Relaxed structures: Ga3AlNAs3

One point defect at a time was put into Ga3AlNAs3: Ga vacancy (site 2 of 3); Ga vacancy (site 3 of 3); Al-on-Ga antisite (site 3 of 3). The perfect cell has 32 atoms. Its lattice was held, and the atoms relaxed.

Ga3AlNAs3 (Pm), relaxed in r2SCAN (VASP):
{"group": "Pm", "cell": {"a": 6.213, "b": 3.748, "c": 6.596, "beta": 90.59}, "sites": [["Al", "1b", 0.5276, 0.5, 0.2136], ["As", "1a", 0.1304, 0, 0.6485], ["As", "1b", 0.1246, 0.5, 0.1821], ["As", "1b", 0.6281, 0.5, 0.838], ["Ga", "1a", 0.5199, 0, 0.6234], ["Ga", "1a", 0.9404, 0, 0.3302], ["Ga", "1b", 0.0161, 0.5, 0.836], ["N", "1a", 0.617, 0, 0.3282]]}

Ga3AlNAs3 (Pm), relaxed in PBEsol (VASP):
{"group": "Pm", "cell": {"a": 6.197, "b": 3.748, "c": 6.586, "beta": 90.66}, "sites": [["Al", "1b", 0.5289, 0.5, 0.2156], ["As", "1a", 0.1305, 0, 0.6472], ["As", "1b", 0.1244, 0.5, 0.1832], ["As", "1b", 0.6274, 0.5, 0.8383], ["Ga", "1a", 0.5209, 0, 0.6221], ["Ga", "1a", 0.9383, 0, 0.3293], ["Ga", "1b", 0.0172, 0.5, 0.836], ["N", "1a", 0.6164, 0, 0.3281]]}

Ga3AlNAs3 (Pm), relaxed in vdW-DF2 (VASP):
{"group": "Pm", "cell": {"a": 6.464, "b": 3.876, "c": 6.873, "beta": 90.55}, "sites": [["Al", "1b", 0.5249, 0.5, 0.2127], ["As", "1a", 0.1297, 0, 0.6481], ["As", "1b", 0.1256, 0.5, 0.181], ["As", "1b", 0.6297, 0.5, 0.8403], ["Ga", "1a", 0.5197, 0, 0.6242], ["Ga", "1a", 0.9409, 0, 0.33], ["Ga", "1b", 0.0169, 0.5, 0.8364], ["N", "1a", 0.6167, 0, 0.3273]]}

A neutral Ga vacancy (site 2 of 3) in Ga3AlNAs3 (Pm), 32-atom cell, spin-polarized, relaxed in r2SCAN (VASP):
31
Lattice="-6.1798 0 6.5639 6.2468 0 6.6278 6.2133 7.4953 0.032" pbc="T T T"
As 3.882 5.615 1.104
As 0.745 0.378 2.166
Ga 3.167 3.718 2.529
Ga -0.332 0.045 4.343
Ga -0.332 3.702 4.343
N -2.347 0.005 4.414
Ga 5.86 3.713 4.489
N 3.85 3.752 4.465
N 10.063 7.49 4.497
Al -2.947 1.874 5.184
Al 3.319 5.626 5.194
Al 9.533 5.616 5.226
Al 3.337 1.874 5.283
As 0.832 1.874 5.428
As 0.802 5.598 5.359
As 7.016 5.645 5.391
As -2.248 1.874 7.651
Ga 0.143 1.874 7.699
As 4.178 1.874 7.698
Ga 6.338 5.499 7.711
As 3.916 5.628 7.7
Ga 0.125 5.744 7.679
As 6.992 3.37 8.793
As 0.874 3.799 8.94
As 7.088 7.444 8.972
Ga -3.013 0.03 9.093
Ga 3.306 0.059 9.085
Ga 3.306 3.689 9.085
N 3.9 3.743 11.042
Ga -0.32 0.035 11.053
As 0.767 1.874 12.186

A neutral Ga vacancy (site 2 of 3) in Ga3AlNAs3 (Pm), 32-atom cell, spin-polarized, relaxed in PBEsol (VASP):
31
Lattice="-6.159 0 6.5495 6.2348 0 6.6218 6.1969 7.4969 0.0362" pbc="T T T"
As 3.857 5.621 1.109
As 0.712 0.415 2.103
Ga 3.145 3.712 2.538
Ga -0.338 0.039 4.307
Ga -0.338 3.71 4.307
N -2.334 -0.001 4.404
N 3.835 0.005 4.465
N 3.835 3.744 4.465
Ga 5.834 3.69 4.519
Al -2.922 1.874 5.15
Al 3.328 5.627 5.173
Al 9.525 5.619 5.21
Al 3.347 1.874 5.283
As 0.801 5.597 5.338
As 0.835 1.874 5.385
As 6.998 5.649 5.374
As -2.242 1.874 7.629
Ga 0.15 1.874 7.675
As 4.279 1.874 7.715
Ga 6.322 5.525 7.715
As 3.895 5.625 7.694
Ga 0.125 5.72 7.679
As 6.947 3.333 8.725
As 0.879 3.785 8.951
As 7.076 7.461 8.987
Ga -3.014 0.036 9.087
Ga 3.308 0.08 9.086
Ga 3.308 3.668 9.086
N 3.901 3.749 11.026
Ga -0.325 0.058 11.068
As 0.793 1.874 12.258

A neutral Ga vacancy (site 2 of 3) in Ga3AlNAs3 (Pm), 32-atom cell, spin-polarized, relaxed in vdW-DF2 (VASP):
31
Lattice="-6.4314 0 6.8419 6.4963 0 6.904 6.4639 7.7521 0.031" pbc="T T T"
As 4.044 5.815 1.118
As 0.758 0.337 2.239
Ga 3.289 3.853 2.629
Ga -0.351 0.028 4.515
Ga -0.351 3.848 4.515
N 4.021 7.735 4.632
Ga 6.093 3.833 4.699
N 4 3.888 4.666
N 10.464 7.74 4.697
Al -3.074 1.938 5.403
Al 3.443 5.813 5.407
Al 9.907 5.815 5.438
Al 3.444 1.938 5.529
As 0.858 1.938 5.641
As 0.85 5.792 5.588
As 7.314 5.836 5.619
As -2.342 1.938 7.953
Ga 0.133 1.938 8.005
As 4.414 1.938 8.032
Ga 6.583 5.738 8.029
As 4.076 5.813 7.991
Ga 0.12 5.89 7.998
As 7.254 3.539 9.143
As 0.903 3.902 9.33
As 7.367 7.726 9.361
Ga -3.142 0.023 9.471
Ga 3.434 0.068 9.467
Ga 3.434 3.808 9.467
Ga -0.338 0.043 11.54
N 4.054 3.893 11.505
As 0.83 1.938 12.739

A neutral Ga vacancy (site 3 of 3) in Ga3AlNAs3 (Pm), 32-atom cell, relaxed in r2SCAN (VASP) (doubtful: the result may have an error that comes from the set-up or the analysis):
31
Lattice="-6.1798 0 6.5639 6.2468 0 6.6278 6.2133 7.4953 0.032" pbc="T T T"
As 3.88 5.509 1.112
As 1.136 0 2.347
Ga 3.223 3.577 2.525
Ga -0.353 0 4.249
N -2.354 0 4.34
N 3.864 3.688 4.442
Ga 5.858 3.729 4.439
Ga -0.355 3.766 4.407
N 3.939 0 4.85
Al -2.873 1.866 5.129
Al 3.332 1.766 5.242
Al 3.34 5.629 5.161
Al 9.545 5.729 5.274
As 0.804 1.846 5.354
As 0.844 5.614 5.408
As 7.017 5.649 5.386
As -2.336 1.531 7.59
Ga 0.056 1.83 7.628
As 3.877 5.965 7.622
Ga 6.316 1.759 7.739
As 3.914 1.986 7.708
Ga 0.103 5.736 7.707
Ga 6.269 5.665 7.66
As 7.037 3.74 8.907
As 0.824 3.755 8.875
As 0.833 0 8.957
Ga 3.257 0 9.063
Ga 3.257 3.918 9.121
N 3.897 3.807 11.038
Ga -0.366 0 11.092
As 0.877 1.881 12.004

A neutral Ga vacancy (site 3 of 3) in Ga3AlNAs3 (Pm), 32-atom cell, relaxed in PBEsol (VASP) (doubtful: the result may have an error that comes from the set-up or the analysis):
31
Lattice="-6.159 0 6.5495 6.2348 0 6.6218 6.1969 7.4969 0.0362" pbc="T T T"
As 3.877 5.522 1.115
As 1.233 0 2.367
Ga 3.232 3.582 2.523
Ga -0.359 0 4.227
N -2.34 0 4.328
N 3.853 3.682 4.44
Ga 5.836 3.723 4.439
Ga -0.361 3.774 4.402
N 3.921 0 4.836
Al -2.841 1.879 5.115
Al 3.333 1.777 5.222
Al 3.356 5.618 5.151
As 0.796 1.845 5.337
Al 9.529 5.72 5.258
As 0.85 5.621 5.396
As 6.993 5.652 5.374
As -2.374 1.526 7.596
Ga 0.025 1.835 7.613
Ga 6.222 5.662 7.649
As 3.823 5.97 7.632
Ga 6.324 1.735 7.743
As 3.915 1.975 7.7
Ga 0.127 5.762 7.707
As 0.827 0 8.942
As 7.031 3.746 8.897
As 0.834 3.751 8.861
Ga 3.251 0 9.057
Ga 3.27 3.915 9.109
N 3.891 3.815 11.026
Ga -0.371 0 11.072
As 0.888 1.876 11.981

A neutral Ga vacancy (site 3 of 3) in Ga3AlNAs3 (Pm), 32-atom cell, relaxed in vdW-DF2 (VASP) (doubtful: the result may have an error that comes from the set-up or the analysis):
31
Lattice="-6.4314 0 6.8419 6.4963 0 6.904 6.4639 7.7521 0.031" pbc="T T T"
As 4.046 5.716 1.137
As 1.196 0 2.442
Ga 3.358 3.724 2.638
Ga -0.374 0 4.417
N -2.455 0 4.527
N 4.025 3.82 4.631
Ga -0.37 3.892 4.591
Ga 6.094 3.86 4.622
N 4.1 0 5.074
Al -3.004 1.937 5.358
Al 3.46 5.816 5.389
Al 3.455 1.79 5.469
Al 9.919 5.962 5.5
As 0.855 1.901 5.586
As 0.879 5.806 5.642
As 7.319 5.851 5.617
As -2.437 1.62 7.877
Ga 0.043 1.896 7.938
As 4.027 6.132 7.908
As 4.078 2.037 8.01
Ga 0.107 5.932 8.034
Ga 6.507 5.856 7.969
Ga 6.571 1.821 8.065
As 0.844 0 9.332
As 0.856 3.879 9.253
As 7.319 3.873 9.284
Ga 3.373 0 9.453
Ga 3.391 4.028 9.511
N 4.057 3.932 11.503
Ga -0.39 0 11.563
As 0.911 1.946 12.515

A neutral Al-on-Ga antisite (site 3 of 3) in Ga3AlNAs3 (Pm), 32-atom cell, relaxed in r2SCAN (VASP) (doubtful: the result may have an error that comes from the set-up or the analysis):
32
Lattice="-6.1798 0 6.5639 6.2468 0 6.6278 6.2133 7.4953 0.032" pbc="T T T"
As 3.91 5.622 1.087
As 0.853 0 2.33
Ga 3.243 3.743 2.492
N -2.357 0 4.415
Ga -0.347 0 4.405
N 3.852 0 4.407
Ga -0.349 3.745 4.416
N 3.854 3.754 4.449
Ga 5.864 3.75 4.448
Al -2.91 1.87 5.173
Al 3.302 1.894 5.207
Al 3.304 5.625 5.205
Al 9.515 5.601 5.239
As 0.799 1.872 5.401
As 0.797 5.621 5.401
As 7.012 5.623 5.433
As -2.283 1.853 7.654
Ga 0.128 1.877 7.677
As 3.943 1.873 7.683
Ga 6.355 1.865 7.716
Ga 0.142 5.63 7.684
As 3.93 5.642 7.686
Ga 6.342 5.618 7.709
As 0.854 0 8.912
As 0.853 3.747 8.917
As 7.066 3.748 8.949
Al -2.899 0 9.123
Ga 3.273 0 9.094
Ga 3.276 3.752 9.088
Ga -0.31 0 11.009
N 3.887 3.742 11.045
As 0.831 1.875 11.997

A neutral Al-on-Ga antisite (site 3 of 3) in Ga3AlNAs3 (Pm), 32-atom cell, relaxed in PBEsol (VASP) (doubtful: the result may have an error that comes from the set-up or the analysis):
32
Lattice="-6.159 0 6.5495 6.2348 0 6.6218 6.1969 7.4969 0.0362" pbc="T T T"
As 3.897 5.623 1.087
As 0.855 0 2.337
Ga 3.242 3.743 2.499
N -2.352 0 4.404
Ga -0.357 0 4.403
N 3.844 0 4.418
Ga -0.358 3.746 4.414
N 3.844 3.754 4.444
Ga 5.839 3.751 4.45
Al -2.891 1.872 5.145
Al 3.306 1.891 5.189
Al 3.306 5.625 5.181
Al 9.503 5.606 5.225
As 0.799 1.872 5.385
As 0.798 5.62 5.387
As 6.996 5.625 5.421
As -2.277 1.855 7.633
Ga 0.138 1.879 7.665
As 3.935 1.874 7.673
Ga 6.351 1.864 7.71
Ga 0.154 5.632 7.674
As 3.92 5.642 7.669
Ga 6.335 5.618 7.701
As 0.854 0 8.907
As 0.858 3.748 8.912
As 7.055 3.749 8.948
Al -2.874 0 9.114
Ga 3.273 0 9.088
Ga 3.28 3.754 9.084
Ga -0.314 0 11.003
N 3.882 3.743 11.029
As 0.836 1.876 11.973

A neutral Al-on-Ga antisite (site 3 of 3) in Ga3AlNAs3 (Pm), 32-atom cell, relaxed in vdW-DF2 (VASP) (doubtful: the result may have an error that comes from the set-up or the analysis):
32
Lattice="-6.4314 0 6.8419 6.4963 0 6.904 6.4639 7.7521 0.031" pbc="T T T"
As 4.084 5.815 1.109
As 0.903 0 2.431
Ga 3.372 3.872 2.584
N -2.45 0 4.606
Ga -0.349 0 4.586
N 3.997 0 4.55
Ga -0.36 3.871 4.606
N 4.003 3.891 4.646
Ga 6.104 3.881 4.637
Al -3.046 1.925 5.402
Al 3.411 1.994 5.426
Al 3.418 5.827 5.433
Al 9.875 5.758 5.457
As 0.833 1.938 5.642
As 0.832 5.817 5.633
As 7.297 5.814 5.673
As -2.377 1.891 7.981
Ga 0.126 1.94 8.002
As 4.117 1.937 7.982
Ga 6.621 1.926 8.036
Ga 0.158 5.826 8.005
Ga 6.59 5.812 8.033
As 4.087 5.862 8.012
As 0.888 0 9.286
As 0.877 3.875 9.295
As 7.341 3.878 9.326
Al -3.023 0 9.524
Ga 3.404 0 9.463
Ga 3.405 3.88 9.457
Ga -0.329 0 11.461
N 4.036 3.861 11.519
As 0.865 1.935 12.506
